Trigonal LiTl2TiCl6 from first principles

The starting structure is a calculated one, made by putting other elements into a structure from the Materials Project or the Crystallography Open Database and relaxing it with the learned potential PET-OMat.

HSE06: hybrid DFT (our DFT code), gave the structure
r2SCAN: meta-GGA DFT (our DFT code), relaxed for itself
PET-OMat-S: machine-learned potential, relaxed for itself
MS-PBEl: meta-GGA DFT (VASP), at the HSE06 geometry

Computing times, on virtual CPUs of a shared AMD EPYC server
Method | k-points | One run
HSE06 (our DFT code) | 5×5×5 | 80 s on 8 CPUs
r2SCAN (our DFT code) | 5×5×5 | 62 s on 1 CPU
r2SCAN (our DFT code, second run) | 5×5×5 | 39 s on 1 CPU
MS-PBEl (VASP) | 5×5×5 | not given
PET-OMat-S | n/a | under 1 s on 1 CPU
One run is the wall time to compute the 10-atom cell from scratch, at fixed geometry with those k-points, plus any analysis of its bands, orbitals and charges, which differs between methods.

Spin-orbit coupling is left out of the properties listed below, though the crystal holds Tl. MS-PBEl is a meta-GGA “made simple”, meant for molecules on metals. MS-PBEl typically makes a semiconductor's gap 0.7 eV too narrow. Bulk LiTl2TiCl6 was computed with parallel spins. At its relaxed geometry under PBEsol, the lower of two antiparallel starts ends within 15 meV per magnetic atom, so the true order is left open.

Property | Method and value
Band gap (eV) | HSE06 gives 2.57, r2SCAN gives 0.59, MS-PBEl gives 0.74
Formation energy (eV/atom) | HSE06 gives −1.608, r2SCAN gives −1.689, PET-OMat-S gives −1.592
Spin moment per atom (μB) | HSE06 gives 0.10, r2SCAN gives 0.10, MS-PBEl gives 0.10
Volume per atom (Å³) | HSE06 gives 26.84, r2SCAN gives 25.40, PET-OMat-S gives 27.01
Highest phonon at Γ (cm⁻¹) | PET-OMat-S gives 357

PBEsol+DMFT in the program w2dynamics has no result, as its self-consistent loop didn't settle.

At 0 K, PBEsol in our DFT code finds a vibration that is very soft or unstable.

The crystal is trigonal, P-3m1 (No. 164), with a = 7.116 Å, c = 6.119 Å. Its sites are Li 1a (0, 0, 0); Cl 6i (0.3180, 0.1590, 0.268); Ti 1b (0, 0, 1/2); Tl 2d (1/3, 2/3, 0.315).